Relaxed structures: GaAl4BN6

In GaAl4BN6, every Ga atom was replaced by Sc, Y or In. Each began in the structure of GaAl4BN6, and the atoms and the lattice relaxed within its symmetry.

GaAl4BN6 (P3m1), unstable to distortion according to a learned potential, relaxed in PBE (VASP):
{"group": "P3m1", "cell": {"a": 3.07, "c": 14.844}, "sites": [["Al", "1a", 0, 0, 0.8401], ["Al", "1c", "2/3", "1/3", 0.011], ["Al", "1c", "2/3", "1/3", 0.3172], ["Al", "1c", "2/3", "1/3", 0.6691], ["B", "1a", 0, 0, 0.1751], ["Ga", "1a", 0, 0, 0.4942], ["N", "1a", 0, 0, 0.2771], ["N", "1a", 0, 0, 0.6267], ["N", "1a", 0, 0, 0.9679], ["N", "1c", "2/3", "1/3", 0.14], ["N", "1c", "2/3", "1/3", 0.4448], ["N", "1c", "2/3", "1/3", 0.7969]]}

ScAl4BN6 (P3m1), unstable to distortion according to a learned potential, relaxed in PBE (VASP):
{"group": "P3m1", "cell": {"a": 3.109, "c": 15.103}, "sites": [["Al", "1a", 0, 0, 0.844], ["Al", "1c", "2/3", "1/3", 0.0108], ["Al", "1c", "2/3", "1/3", 0.3096], ["Al", "1c", "2/3", "1/3", 0.6772], ["B", "1a", 0, 0, 0.172], ["N", "1a", 0, 0, 0.2721], ["N", "1a", 0, 0, 0.6353], ["N", "1a", 0, 0, 0.97], ["N", "1c", "2/3", "1/3", 0.138], ["N", "1c", "2/3", "1/3", 0.4346], ["N", "1c", "2/3", "1/3", 0.8032], ["Sc", "1a", 0, 0, 0.4933]]}

YAl4BN6 (P3m1), unstable to distortion according to a learned potential, relaxed in PBE (VASP):
{"group": "P3m1", "cell": {"a": 3.147, "c": 15.4}, "sites": [["Al", "1a", 0, 0, 0.8481], ["Al", "1c", "2/3", "1/3", 0.0107], ["Al", "1c", "2/3", "1/3", 0.3014], ["Al", "1c", "2/3", "1/3", 0.6856], ["B", "1a", 0, 0, 0.1687], ["N", "1a", 0, 0, 0.2664], ["N", "1a", 0, 0, 0.645], ["N", "1a", 0, 0, 0.9718], ["N", "1c", "2/3", "1/3", 0.1355], ["N", "1c", "2/3", "1/3", 0.4238], ["N", "1c", "2/3", "1/3", 0.8093], ["Y", "1a", 0, 0, 0.4937]]}

InAl4BN6 (P3m1), unstable to distortion according to a learned potential, relaxed in PBE (VASP):
{"group": "P3m1", "cell": {"a": 3.124, "c": 15.243}, "sites": [["Al", "1a", 0, 0, 0.8457], ["Al", "1c", "2/3", "1/3", 0.0111], ["Al", "1c", "2/3", "1/3", 0.3071], ["Al", "1c", "2/3", "1/3", 0.6801], ["B", "1a", 0, 0, 0.1707], ["In", "1a", 0, 0, 0.4963], ["N", "1a", 0, 0, 0.2692], ["N", "1a", 0, 0, 0.64], ["N", "1a", 0, 0, 0.9697], ["N", "1c", "2/3", "1/3", 0.1362], ["N", "1c", "2/3", "1/3", 0.4296], ["N", "1c", "2/3", "1/3", 0.8043]]}

ScAl4BN6 (P3m1), held on the lattice of GaAl4BN6, relaxed in PBE (VASP):
{"group": "P3m1", "cell": {"a": 3.07, "c": 14.844}, "sites": [["Al", "1a", 0, 0, 0.8438], ["Al", "1c", "2/3", "1/3", 0.0106], ["Al", "1c", "2/3", "1/3", 0.3094], ["Al", "1c", "2/3", "1/3", 0.6772], ["B", "1a", 0, 0, 0.1712], ["N", "1a", 0, 0, 0.2722], ["N", "1a", 0, 0, 0.6358], ["N", "1a", 0, 0, 0.9701], ["N", "1c", "2/3", "1/3", 0.138], ["N", "1c", "2/3", "1/3", 0.4346], ["N", "1c", "2/3", "1/3", 0.8034], ["Sc", "1a", 0, 0, 0.4937]]}
